Relaxed structures: WMo2

In WMo2, every Mo atom was replaced by Co, Nb, Ta or Re. Each began in the structure of WMo2, and the atoms and the lattice relaxed within its symmetry.

WCo2 (I4/mmm), spin-polarized, relaxed in PBEsol (VASP):
{"group": "I4/mmm", "cell": {"a": 2.62, "c": 10.507}, "sites": [["Co", "4e", 0, 0, 0.3227], ["W", "2a", 0, 0, 0]]}
